BaCuAgSnS3Se (P1)

BaCuAgSnS3Se was built from BaAg2SnS3Se (P1) by replacing 50% of the Ag by Cu in an ordered pattern.

HSE06: hybrid DFT (our DFT code), gave the structure
r2SCAN: meta-GGA DFT (our DFT code), relaxed for itself
PET-MAD-S 1.6: machine-learned potential, relaxed for itself

Computing times, on virtual CPUs of a shared Intel Xeon server
Method | k-points | One run
HSE06 (our DFT code) | 3×3×3 | 5.1 min on 1 CPU
r2SCAN (our DFT code) | 5×5×5 | 2.5 min on 4 CPUs
PBEsol0 (VASP) | 3×3×3 | not given
G0W0@r2SCAN (VASP) | 3×3×3 | not given
evGW@r2SCAN (VASP) | 2×2×2 | not given
PET-MAD-S 1.6 | n/a | under 1 s on 1 CPU
One run is the wall time to compute the 8-atom cell from scratch, at fixed geometry with those k-points, plus any analysis of its bands, orbitals and charges, which differs between methods. Semilocal runs correct the energies, forces and stresses of HSE06 (our DFT code) for a coarse k-mesh, and a single run's time leaves them out.

The formation energy's elemental references include the S8 molecule. The HSE06 k-mesh is coarse, which can put its gap about 0.05 eV off.

The crystal is triclinic (P1). Its primitive cell in POSCAR format:
BaCuAgSnS3Se
1.0
6.3739 -0.0043 0.0808
-1.1718 6.3909 -0.1852
-2.2815 -3.5393 5.1266
S Se Cu Ag Sn Ba
3 1 1 1 1 1
Direct
0.1839 0.0608 0.5256
0.5662 0.6561 0.4925
0.8507 0.2946 0.1111
0.2038 0.7496 0.9134
0.9368 0.9592 0.9111
0.4012 0.344 0.0115
0.1973 0.6836 0.5023
0.7031 0.19 0.5141

Sn has 3 S at 2.40 to 2.41 and 1 Se at 2.53 Å.

Property | HSE06 | r2SCAN | PET-MAD-S 1.6
Band gap (eV) | 1.80 | 1.08 | n/a
Formation energy (eV/atom) | −0.905 | −0.926 | −0.937
Volume per atom (Å³) | 25.77 | 25.49 | 25.43
Bulk modulus (GPa) | n/a | n/a | 36
Harmonic-mean electron mass (m_e) | n/a | 0.330 | n/a
Harmonic-mean hole mass (m_e) | n/a | 0.77 | n/a

In HSE06 the gap is indirect. evGW@r2SCAN tends to overestimate gaps. The self-consistent evGW@r2SCAN in the program VASP gives a band gap of 2.07 eV. The hybrid PBEsol0 in the program VASP disagrees on the band gap, giving 2.44 eV.

At 0 K, HSE06 finds no imaginary vibration at the zone centre.